Relaxed structures: Ba4PbSn5O15

Shear strain was applied to Ba4PbSn5O15 between [100] and [001]. The strain is the decrease of the right angle between them, in hundredths of a radian. Only the atoms relaxed in the strained cells.

Ba4PbSn5O15 (P4/mmm), +2.25% shear strain between [100] and [001], relaxed in r2SCAN (VASP):
{"group": "P2/m", "cell": {"a": 4.125, "b": 4.125, "c": 20.618, "beta": 91.29}, "sites": [["Ba", "2n", 0.4985, 0.5, 0.1984], ["Ba", "2n", 0.4995, 0.5, 0.3996], ["O", "1a", 0, 0, 0], ["O", "1f", 0, 0.5, 0.5], ["O", "1g", 0.5, 0, 0.5], ["O", "2m", 0.0005, 0, 0.6004], ["O", "2m", 0.0013, 0, 0.8012], ["O", "2m", 0.4981, 0, 0.0982], ["O", "2m", 0.499, 0, 0.2991], ["O", "2n", 0.0012, 0.5, 0.7009], ["O", "2n", 0.0046, 0.5, 0.9018], ["Pb", "1e", 0.5, 0.5, 0], ["Sn", "1c", 0, 0, 0.5], ["Sn", "2m", 0.0009, 0, 0.7008], ["Sn", "2m", 0.002, 0, 0.9016]]}

Ba4PbSn5O15 (P4/mmm), +2.25% shear strain between [100] and [001], relaxed in LDA (VASP):
{"group": "P2/m", "cell": {"a": 4.081, "b": 4.08, "c": 20.392, "beta": 91.29}, "sites": [["Ba", "2n", 0.4985, 0.5, 0.1985], ["Ba", "2n", 0.4996, 0.5, 0.3996], ["O", "1a", 0, 0, 0], ["O", "1f", 0, 0.5, 0.5], ["O", "1g", 0.5, 0, 0.5], ["O", "2m", 0.0004, 0, 0.6004], ["O", "2m", 0.0013, 0, 0.8011], ["O", "2m", 0.4978, 0, 0.0986], ["O", "2m", 0.499, 0, 0.2991], ["O", "2n", 0.0012, 0.5, 0.7009], ["O", "2n", 0.005, 0.5, 0.9014], ["Pb", "1e", 0.5, 0.5, 0], ["Sn", "1c", 0, 0, 0.5], ["Sn", "2m", 0.001, 0, 0.7008], ["Sn", "2m", 0.0023, 0, 0.9014]]}

Ba4PbSn5O15 (P4/mmm), +4.5% shear strain between [100] and [001], relaxed in r2SCAN (VASP):
{"group": "P2/m", "cell": {"a": 4.126, "b": 4.125, "c": 20.622, "beta": 92.58}, "sites": [["Ba", "2n", 0.4973, 0.5, 0.1984], ["Ba", "2n", 0.4992, 0.5, 0.3996], ["O", "1a", 0, 0, 0], ["O", "1f", 0, 0.5, 0.5], ["O", "1g", 0.5, 0, 0.5], ["O", "2m", 0.0009, 0, 0.6004], ["O", "2m", 0.0024, 0, 0.8012], ["O", "2m", 0.4964, 0, 0.0982], ["O", "2m", 0.4984, 0, 0.2991], ["O", "2n", 0.002, 0.5, 0.7009], ["O", "2n", 0.0084, 0.5, 0.9018], ["Pb", "1e", 0.5, 0.5, 0], ["Sn", "1c", 0, 0, 0.5], ["Sn", "2m", 0.0016, 0, 0.7008], ["Sn", "2m", 0.0038, 0, 0.9016]]}

Ba4PbSn5O15 (P4/mmm), +4.5% shear strain between [100] and [001], relaxed in LDA (VASP):
{"group": "P2/m", "cell": {"a": 4.081, "b": 4.08, "c": 20.396, "beta": 92.58}, "sites": [["Ba", "2n", 0.4966, 0.5, 0.1985], ["Ba", "2n", 0.4989, 0.5, 0.3996], ["O", "1a", 0, 0, 0], ["O", "1f", 0, 0.5, 0.5], ["O", "1g", 0.5, 0, 0.5], ["O", "2m", 0.0011, 0, 0.6004], ["O", "2m", 0.003, 0, 0.8011], ["O", "2m", 0.4952, 0, 0.0987], ["O", "2m", 0.4977, 0, 0.2992], ["O", "2n", 0.0028, 0.5, 0.7009], ["O", "2n", 0.0106, 0.5, 0.9014], ["Pb", "1e", 0.5, 0.5, 0], ["Sn", "1c", 0, 0, 0.5], ["Sn", "2m", 0.0023, 0, 0.7008], ["Sn", "2m", 0.0049, 0, 0.9014]]}

Ba4PbSn5O15 (P4/mmm), +6.75% shear strain between [100] and [001], relaxed in r2SCAN (VASP):
{"group": "P2/m", "cell": {"a": 4.127, "b": 4.125, "c": 20.628, "beta": 93.87}, "sites": [["Ba", "2n", 0.4955, 0.5, 0.1984], ["Ba", "2n", 0.4986, 0.5, 0.3995], ["O", "1a", 0, 0, 0], ["O", "1f", 0, 0.5, 0.5], ["O", "1g", 0.5, 0, 0.5], ["O", "2m", 0.0015, 0, 0.6004], ["O", "2m", 0.0041, 0, 0.8013], ["O", "2m", 0.4938, 0, 0.0984], ["O", "2m", 0.4972, 0, 0.2991], ["O", "2n", 0.0034, 0.5, 0.7009], ["O", "2n", 0.0133, 0.5, 0.9018], ["Pb", "1e", 0.5, 0.5, 0], ["Sn", "1c", 0, 0, 0.5], ["Sn", "2m", 0.0028, 0, 0.7008], ["Sn", "2m", 0.0066, 0, 0.9016]]}

Ba4PbSn5O15 (P4/mmm), +6.75% shear strain between [100] and [001], relaxed in LDA (VASP):
{"group": "P2/m", "cell": {"a": 4.083, "b": 4.08, "c": 20.403, "beta": 93.87}, "sites": [["Ba", "2n", 0.495, 0.5, 0.1985], ["Ba", "2n", 0.4983, 0.5, 0.3996], ["O", "1a", 0, 0, 0], ["O", "1f", 0, 0.5, 0.5], ["O", "1g", 0.5, 0, 0.5], ["O", "2m", 0.0016, 0, 0.6004], ["O", "2m", 0.0043, 0, 0.8011], ["O", "2m", 0.493, 0, 0.0988], ["O", "2m", 0.4965, 0, 0.2992], ["O", "2n", 0.0042, 0.5, 0.7009], ["O", "2n", 0.0154, 0.5, 0.9013], ["Pb", "1e", 0.5, 0.5, 0], ["Sn", "1c", 0, 0, 0.5], ["Sn", "2m", 0.0035, 0, 0.7008], ["Sn", "2m", 0.0073, 0, 0.9014]]}
